Relaxed structures: Hg3ZnSe4

In Hg3ZnSe4, every Hg atom was replaced by Mg, Cd or Pb. Each began in the structure of Hg3ZnSe4, and the atoms and the lattice relaxed within its symmetry.

Hg3ZnSe4 (I-42m), relaxed in MS-B86bl (VASP):
{"group": "I-42m", "cell": {"a": 6.084, "c": 12.142}, "sites": [["Hg", "2a", 0, 0, 0], ["Hg", "4d", 0, 0.5, 0.25], ["Se", "8i", 0.2358, 0.2358, 0.6187], ["Zn", "2b", 0, 0, 0.5]]}

Hg3ZnSe4 (I-42m), relaxed in r2SCAN+rVV10+SOC (our DFT code):
{"group": "I-42m", "cell": {"a": 6.0, "c": 11.975}, "sites": [["Hg", "2a", 0, 0, 0], ["Hg", "4d", 0, 0.5, 0.25], ["Se", "8i", 0.2351, 0.2351, 0.6184], ["Zn", "2b", 0, 0, 0.5]]}

Hg3ZnSe4 (I-42m), relaxed in HISS (our DFT code):
{"group": "I-42m", "cell": {"a": 6.017, "c": 11.976}, "sites": [["Hg", "2a", 0, 0, 0], ["Hg", "4d", 0, 0.5, 0.25], ["Se", "8i", 0.2363, 0.2363, 0.6189], ["Zn", "2b", 0, 0, 0.5]]}

Mg3ZnSe4 (I-42m), relaxed in r2SCAN (our DFT code):
{"group": "I-42m", "cell": {"a": 5.881, "c": 11.742}, "sites": [["Mg", "2a", 0, 0, 0], ["Mg", "4d", 0, 0.5, 0.25], ["Se", "8i", 0.2422, 0.2422, 0.6219], ["Zn", "2b", 0, 0, 0.5]]}

Mg3ZnSe4 (I-42m), relaxed in MS-B86bl (VASP):
{"group": "I-42m", "cell": {"a": 5.925, "c": 11.874}, "sites": [["Mg", "2a", 0, 0, 0], ["Mg", "4d", 0, 0.5, 0.25], ["Se", "8i", 0.2421, 0.2421, 0.6218], ["Zn", "2b", 0, 0, 0.5]]}

Mg3ZnSe4 (I-42m), relaxed in r2SCAN+rVV10+SOC (our DFT code):
{"group": "I-42m", "cell": {"a": 5.861, "c": 11.701}, "sites": [["Mg", "2a", 0, 0, 0], ["Mg", "4d", 0, 0.5, 0.25], ["Se", "8i", 0.2421, 0.2421, 0.6218], ["Zn", "2b", 0, 0, 0.5]]}

Mg3ZnSe4 (I-42m), relaxed in HISS (our DFT code):
{"group": "I-42m", "cell": {"a": 5.873, "c": 11.727}, "sites": [["Mg", "2a", 0, 0, 0], ["Mg", "4d", 0, 0.5, 0.25], ["Se", "8i", 0.2423, 0.2423, 0.6219], ["Zn", "2b", 0, 0, 0.5]]}

Cd3ZnSe4 (I-42m), relaxed in MS-B86bl (VASP):
{"group": "I-42m", "cell": {"a": 6.061, "c": 12.094}, "sites": [["Cd", "2a", 0, 0, 0], ["Cd", "4d", 0, 0.5, 0.25], ["Se", "8i", 0.2364, 0.2364, 0.6191], ["Zn", "2b", 0, 0, 0.5]]}

Cd3ZnSe4 (I-42m), relaxed in r2SCAN+rVV10+SOC (our DFT code):
{"group": "I-42m", "cell": {"a": 5.987, "c": 11.938}, "sites": [["Cd", "2a", 0, 0, 0], ["Cd", "4d", 0, 0.5, 0.25], ["Se", "8i", 0.236, 0.236, 0.6189], ["Zn", "2b", 0, 0, 0.5]]}

Cd3ZnSe4 (I-42m), relaxed in HISS (our DFT code):
{"group": "I-42m", "cell": {"a": 5.998, "c": 11.969}, "sites": [["Cd", "2a", 0, 0, 0], ["Cd", "4d", 0, 0.5, 0.25], ["Se", "8i", 0.237, 0.237, 0.6194], ["Zn", "2b", 0, 0, 0.5]]}

Pb3ZnSe4 (I-42m), unstable to distortion according to a learned potential, relaxed in PBEsol (our DFT code):
{"group": "I-42m", "cell": {"a": 6.504, "c": 12.884}, "sites": [["Pb", "2a", 0, 0, 0], ["Pb", "4d", 0, 0.5, 0.25], ["Se", "8i", 0.2188, 0.2188, 0.6106], ["Zn", "2b", 0, 0, 0.5]]}

Pb3ZnSe4 (I-42m), unstable to distortion according to a learned potential, relaxed in MS-B86bl (VASP):
{"group": "I-42m", "cell": {"a": 6.588, "c": 13.127}, "sites": [["Pb", "2a", 0, 0, 0], ["Pb", "4d", 0, 0.5, 0.25], ["Se", "8i", 0.2191, 0.2191, 0.611], ["Zn", "2b", 0, 0, 0.5]]}

Pb3ZnSe4 (I-42m), unstable to distortion according to a learned potential, relaxed in r2SCAN+rVV10+SOC (our DFT code):
{"group": "I-42m", "cell": {"a": 6.556, "c": 12.745}, "sites": [["Pb", "2a", 0, 0, 0], ["Pb", "4d", 0, 0.5, 0.25], ["Se", "8i", 0.2184, 0.2184, 0.6101], ["Zn", "2b", 0, 0, 0.5]]}

Pb3ZnSe4 (I-42m), unstable to distortion according to a learned potential, relaxed in HSE06 (our DFT code):
{"group": "I-42m", "cell": {"a": 6.584, "c": 13.004}, "sites": [["Pb", "2a", 0, 0, 0], ["Pb", "4d", 0, 0.5, 0.25], ["Se", "8i", 0.2198, 0.2198, 0.6112], ["Zn", "2b", 0, 0, 0.5]]}

Pb3ZnSe4 (I-42m), unstable to distortion according to a learned potential, relaxed in HISS (our DFT code):
{"group": "I-42m", "cell": {"a": 6.561, "c": 12.9}, "sites": [["Pb", "2a", 0, 0, 0], ["Pb", "4d", 0, 0.5, 0.25], ["Se", "8i", 0.2194, 0.2194, 0.611], ["Zn", "2b", 0, 0, 0.5]]}

Pb3ZnSe4 (I-42m), held on the lattice of Hg3ZnSe4, relaxed in r2SCAN (our DFT code):
{"group": "I-42m", "cell": {"a": 6.051, "c": 12.078}, "sites": [["Pb", "2a", 0, 0, 0], ["Pb", "4d", 0, 0.5, 0.25], ["Se", "8i", 0.2182, 0.2182, 0.61], ["Zn", "2b", 0, 0, 0.5]]}

Pb3ZnSe4 (I-42m), held on the lattice of Hg3ZnSe4, relaxed in PBEsol (our DFT code):
{"group": "I-42m", "cell": {"a": 6.004, "c": 11.995}, "sites": [["Pb", "2a", 0, 0, 0], ["Pb", "4d", 0, 0.5, 0.25], ["Se", "8i", 0.2188, 0.2188, 0.6102], ["Zn", "2b", 0, 0, 0.5]]}

Pb3ZnSe4 (I-42m), held on the lattice of Hg3ZnSe4, relaxed in MS-B86bl (VASP):
{"group": "I-42m", "cell": {"a": 6.084, "c": 12.141}, "sites": [["Pb", "2a", 0, 0, 0], ["Pb", "4d", 0, 0.5, 0.25], ["Se", "8i", 0.2186, 0.2186, 0.6102], ["Zn", "2b", 0, 0, 0.5]]}

Pb3ZnSe4 (I-42m), held on the lattice of Hg3ZnSe4, relaxed in r2SCAN+rVV10+SOC (our DFT code):
{"group": "I-42m", "cell": {"a": 6.0, "c": 11.975}, "sites": [["Pb", "2a", 0, 0, 0], ["Pb", "4d", 0, 0.5, 0.25], ["Se", "8i", 0.2185, 0.2185, 0.6101], ["Zn", "2b", 0, 0, 0.5]]}

Pb3ZnSe4 (I-42m), held on the lattice of Hg3ZnSe4, relaxed in HSE06 (our DFT code):
{"group": "I-42m", "cell": {"a": 6.059, "c": 12.063}, "sites": [["Pb", "2a", 0, 0, 0], ["Pb", "4d", 0, 0.5, 0.25], ["Se", "8i", 0.2193, 0.2193, 0.6105], ["Zn", "2b", 0, 0, 0.5]]}

Pb3ZnSe4 (I-42m), held on the lattice of Hg3ZnSe4, relaxed in HISS (our DFT code):
{"group": "I-42m", "cell": {"a": 6.016, "c": 11.976}, "sites": [["Pb", "2a", 0, 0, 0], ["Pb", "4d", 0, 0.5, 0.25], ["Se", "8i", 0.2193, 0.2193, 0.6103], ["Zn", "2b", 0, 0, 0.5]]}
